Relaxed structures: ScInN2

A uniaxial stress strained ScInN2 along [001]. Positive strain is tensile. The atoms and the rest of the lattice relaxed, so that the only stress is the imposed one.

ScInN2 (P4/mmm), -1.5% uniaxial strain along [001], relaxed in PBEsol (Quantum ESPRESSO):
{"group": "P4/mmm", "cell": {"a": 3.228, "c": 4.531}, "sites": [["In", "1a", 0, 0, 0], ["N", "1b", 0, 0, 0.5], ["N", "1c", 0.5, 0.5, 0], ["Sc", "1d", 0.5, 0.5, 0.5]]}

ScInN2 (P4/mmm), -0.75% uniaxial strain along [001], relaxed in PBEsol (Quantum ESPRESSO):
{"group": "P4/mmm", "cell": {"a": 3.22, "c": 4.566}, "sites": [["In", "1a", 0, 0, 0], ["N", "1b", 0, 0, 0.5], ["N", "1c", 0.5, 0.5, 0], ["Sc", "1d", 0.5, 0.5, 0.5]]}

ScInN2 (P4/mmm), +0.75% uniaxial strain along [001], relaxed in PBEsol (Quantum ESPRESSO):
{"group": "P4/mmm", "cell": {"a": 3.207, "c": 4.635}, "sites": [["In", "1a", 0, 0, 0], ["N", "1b", 0, 0, 0.5], ["N", "1c", 0.5, 0.5, 0], ["Sc", "1d", 0.5, 0.5, 0.5]]}

ScInN2 (P4/mmm), +1.5% uniaxial strain along [001], relaxed in PBEsol (Quantum ESPRESSO):
{"group": "P4/mmm", "cell": {"a": 3.201, "c": 4.669}, "sites": [["In", "1a", 0, 0, 0], ["N", "1b", 0, 0, 0.5], ["N", "1c", 0.5, 0.5, 0], ["Sc", "1d", 0.5, 0.5, 0.5]]}

ScInN2 (P4/mmm), +1.5% uniaxial strain along [001], other dimensions held, relaxed in PBEsol (Quantum ESPRESSO):
{"group": "P4/mmm", "cell": {"a": 3.214, "c": 4.669}, "sites": [["In", "1a", 0, 0, 0], ["N", "1b", 0, 0, 0.5], ["N", "1c", 0.5, 0.5, 0], ["Sc", "1d", 0.5, 0.5, 0.5]]}
